Relaxed structures: Pd2P

In Pd2P, one Pd atom in 18 (11-fold site) was replaced by Cu or Zn. All runs used one cell of 27 atoms, in which the atoms and the lattice relaxed.

Pd2P (P31m), relaxed in PBEsol:
{"group": "P31m", "cell": {"a": 6.4, "c": 3.549}, "sites": [["P", "1a", 0, 0, 0.9994], ["P", "2b", "1/3", "2/3", 0.5008], ["Pd", "3c", 0, 0.3918, 0], ["Pd", "3c", 0, 0.7333, 0.4997]]}

Pd2P (P31m), relaxed in HISS:
{"group": "P31m", "cell": {"a": 6.397, "c": 3.537}, "sites": [["P", "1a", 0, 0, 0.0008], ["P", "2b", "1/3", "2/3", 0.4992], ["Pd", "3c", 0, 0.4078, 0], ["Pd", "3c", 0, 0.7411, 0.5002]]}

Pd2P (P31m), relaxed in HSE06:
{"group": "P31m", "cell": {"a": 6.415, "c": 3.557}, "sites": [["P", "1a", 0, 0, 0.0009], ["P", "2b", "1/3", "2/3", 0.4989], ["Pd", "3c", 0, 0.3995, 0.0001], ["Pd", "3c", 0, 0.7368, 0.5003]]}

Cu substituting for Pd (11-fold site) in Pd2P (P31m), 1 in 18, relaxed in PBEsol:
27
Lattice="-3.2505 5.4751 3.5501 -3.2505 -5.4751 3.5501 6.4694 0 3.5227" pbc="T T T"
P 0.006 0 3.527
Pd 2.532 0 3.458
P 6.34 0 3.512
Pd -1.255 -2.126 3.578
Pd -1.255 2.126 3.578
Pd -2.431 -4.038 5.251
P -0.053 -3.636 5.268
P -3.259 -1.819 5.349
P 3.216 -1.844 5.341
Pd 0.88 -1.436 5.292
Pd 4.673 0 5.326
Pd 0.88 1.436 5.292
P -3.259 1.819 5.349
P 3.216 1.844 5.341
P -0.053 3.636 5.268
Pd -2.431 4.038 5.251
Pd -1.756 0 5.468
Pd 1.878 -3.361 7.052
Pd -1.136 -2.276 7.067
Cu -3.973 0 7.096
P 0.054 0 7.096
Pd 2.548 0 7.14
Pd -1.136 2.276 7.067
Pd 1.878 3.361 7.052
Pd -1.801 0 8.679
Pd 0.853 -1.427 8.928
Pd 0.853 1.427 8.928

Cu substituting for Pd (11-fold site) in Pd2P (P31m), 1 in 18, relaxed in r2SCAN (doubtful: this method may have relaxed the cell to another structure than the given one):
27
Lattice="-3.4688 5.2924 3.5502 -3.4688 -5.2924 3.5502 6.9311 0 3.5477" pbc="T T T"
Pd -1.142 -2.112 3.538
P 0.02 0 3.523
Pd 2.643 0 3.55
P 6.806 0 3.549
Pd -1.142 2.112 3.538
Pd -2.528 -3.874 5.261
P -0.13 -3.555 5.299
P -3.587 -1.726 5.335
P 3.344 -1.735 5.338
Pd 0.912 -1.428 5.345
Pd 4.949 0 5.299
Pd 0.912 1.428 5.345
P -3.587 1.726 5.335
P 3.344 1.735 5.338
P -0.13 3.555 5.299
Pd -2.528 3.874 5.261
Pd -1.969 0 5.378
Pd 2.28 -3.139 7.103
Pd -1.151 -2.171 7.109
Cu -4.146 0 7.095
P -0.06 0 7.12
Pd 2.73 0 7.101
Pd -1.151 2.171 7.109
Pd 2.28 3.139 7.103
Pd -2 0 8.845
Pd 0.932 -1.402 8.915
Pd 0.932 1.402 8.915

Cu substituting for Pd (11-fold site) in Pd2P (P31m), 1 in 18, relaxed in HISS:
27
Lattice="-3.1866 5.5551 3.5544 -3.1866 -5.5551 3.5544 6.3504 0 3.5345" pbc="T T T"
P -0.029 0 3.531
Pd 2.566 0 3.462
P 6.279 0 3.51
Pd -1.354 -2.194 3.566
Pd -1.354 2.194 3.566
Pd -2.398 -4.126 5.281
P -0.002 -3.673 5.349
P -3.134 -1.866 5.319
P 3.173 -1.867 5.334
Pd 0.801 -1.41 5.31
Pd 4.659 0 5.265
Pd 0.801 1.41 5.31
P -3.134 1.866 5.319
P 3.173 1.867 5.334
P -0.002 3.673 5.349
Pd -2.398 4.126 5.281
Pd -1.692 0 5.55
Pd 1.84 -3.298 7.047
Pd 1.84 3.298 7.047
Pd -1.234 -2.381 7.111
Cu -3.869 0 7.146
P 0.094 0 7.117
Pd 2.629 0 7.124
Pd -1.234 2.381 7.111
Pd -1.687 0 8.725
Pd 0.843 -1.415 8.899
Pd 0.843 1.415 8.899

Cu substituting for Pd (11-fold site) in Pd2P (P31m), 1 in 18, relaxed in HSE06:
27
Lattice="-3.2167 5.5486 3.5762 -3.2167 -5.5486 3.5762 6.3954 0 3.5424" pbc="T T T"
P -0.042 0 3.54
Pd 2.535 0 3.456
P 6.315 0 3.519
Pd -1.37 -2.127 3.594
Pd -1.37 2.127 3.594
Pd -2.428 -4.101 5.306
Pd 0.815 -1.427 5.318
Pd 4.651 0 5.265
Pd 0.815 1.427 5.318
Pd -2.428 4.101 5.306
P -0.024 -3.678 5.364
P -3.177 -1.85 5.37
P 3.183 -1.874 5.357
P -3.177 1.85 5.37
P 3.183 1.874 5.357
P -0.024 3.678 5.364
Pd -1.723 0 5.603
Pd 1.865 -3.325 7.072
Pd -1.193 -2.357 7.143
Pd -1.193 2.357 7.143
Pd 1.865 3.325 7.072
Cu -3.922 0 7.2
P 0.099 0 7.151
Pd 2.595 0 7.151
Pd -1.72 0 8.765
Pd 0.856 -1.427 8.96
Pd 0.856 1.427 8.96

Zn substituting for Pd (11-fold site) in Pd2P (P31m), 1 in 18, relaxed in PBEsol:
27
Lattice="-3.2562 5.5206 3.5998 -3.2562 -5.5206 3.5998 6.4031 0 3.5053" pbc="T T T"
P 0.028 0 3.54
Pd 2.485 0 3.46
P 6.149 0 3.502
Pd -1.226 -2.156 3.603
Pd -1.226 2.156 3.603
Pd -2.444 -4.092 5.252
P -0.071 -3.621 5.344
P -3.251 -1.864 5.323
P -3.251 1.864 5.323
P -0.071 3.621 5.344
Pd -2.444 4.092 5.252
P 3.179 -1.879 5.383
Pd 0.857 -1.428 5.351
Pd 4.589 0 5.39
Pd 0.857 1.428 5.351
P 3.179 1.879 5.383
Pd -1.767 0 5.53
Pd 1.721 -3.419 7.118
Pd -1.191 -2.31 7.132
Zn -3.967 0 7.13
Pd -1.191 2.31 7.132
Pd 1.721 3.419 7.118
P 0.008 0 7.166
Pd 2.479 0 7.206
Pd -1.874 0 8.705
Pd 0.769 -1.412 9.043
Pd 0.769 1.412 9.043

Zn substituting for Pd (11-fold site) in Pd2P (P31m), 1 in 18, relaxed in r2SCAN (doubtful: this method may have relaxed the cell to another structure than the given one):
27
Lattice="-3.3707 5.504 3.8513 -3.3707 -5.504 3.8513 6.2987 0 3.4524" pbc="T T T"
P 6.107 0 3.497
Pd 2.35 0 3.571
P -0.071 0 3.731
Pd -1.386 -2.162 3.85
Pd -1.386 2.162 3.85
P 3.06 -1.893 5.434
P 3.06 1.893 5.434
P -0.3 -3.658 5.548
Pd 0.755 -1.485 5.506
Pd 0.755 1.485 5.506
P -0.3 3.658 5.548
Pd -2.688 -4.044 5.625
P -3.449 -1.815 5.606
Pd 4.425 0 5.578
P -3.449 1.815 5.606
Pd -2.688 4.044 5.625
Pd -1.89 0 5.775
Pd 1.373 -3.569 7.365
Pd -1.279 -2.275 7.419
Zn -4.064 0 7.446
Pd 2.214 0 7.419
Pd -1.279 2.275 7.419
Pd 1.373 3.569 7.365
P -0.191 0 7.464
Pd -2.114 0 9.044
Pd 0.471 -1.378 9.484
Pd 0.471 1.378 9.484

Zn substituting for Pd (11-fold site) in Pd2P (P31m), 1 in 18, relaxed in HISS:
27
Lattice="-3.1801 5.62 3.5798 -3.1801 -5.62 3.5798 6.3021 0 3.53" pbc="T T T"
Pd 2.529 0 3.434
P 0.023 0 3.538
P 6.061 0 3.498
Pd -1.324 -2.216 3.59
Pd -1.324 2.216 3.59
Pd -2.409 -4.2 5.229
Pd -2.409 4.2 5.229
P -3.099 -1.91 5.324
P -3.099 1.91 5.324
P -0.007 -3.669 5.353
P 3.159 -1.906 5.351
Pd 0.813 -1.403 5.36
Pd 4.582 0 5.352
Pd 0.813 1.403 5.36
P 3.159 1.906 5.351
P -0.007 3.669 5.353
Pd -1.673 0 5.646
Pd 1.713 -3.383 7.092
Pd -1.26 -2.462 7.129
Pd -1.26 2.462 7.129
Pd 1.713 3.383 7.092
Zn -3.853 0 7.159
P 0.135 0 7.17
Pd 2.59 0 7.217
Pd -1.711 0 8.675
Pd 0.802 -1.414 8.994
Pd 0.802 1.414 8.994

Zn substituting for Pd (11-fold site) in Pd2P (P31m), 1 in 18, relaxed in HSE06:
27
Lattice="-3.1974 5.6254 3.6084 -3.1974 -5.6254 3.6084 6.3212 0 3.5444" pbc="T T T"
Pd 2.494 0 3.436
P 6.046 0 3.516
Pd -1.308 -2.191 3.623
P 0.035 0 3.561
Pd -1.308 2.191 3.623
Pd -2.426 -4.19 5.257
Pd -2.426 4.19 5.257
P -0.022 -3.669 5.373
P -3.114 -1.905 5.363
P 3.171 -1.918 5.39
Pd 0.831 -1.417 5.402
Pd 4.563 0 5.401
Pd 0.831 1.417 5.402
P -3.114 1.905 5.363
P 3.171 1.918 5.39
P -0.022 3.669 5.373
Pd -1.685 0 5.684
Pd 1.693 -3.445 7.134
Pd 1.693 3.445 7.134
Pd -1.25 -2.446 7.173
Zn -3.89 0 7.202
P 0.124 0 7.222
Pd -1.25 2.446 7.173
Pd 2.561 0 7.287
Pd -1.747 0 8.716
Pd 0.801 -1.426 9.063
Pd 0.801 1.426 9.063
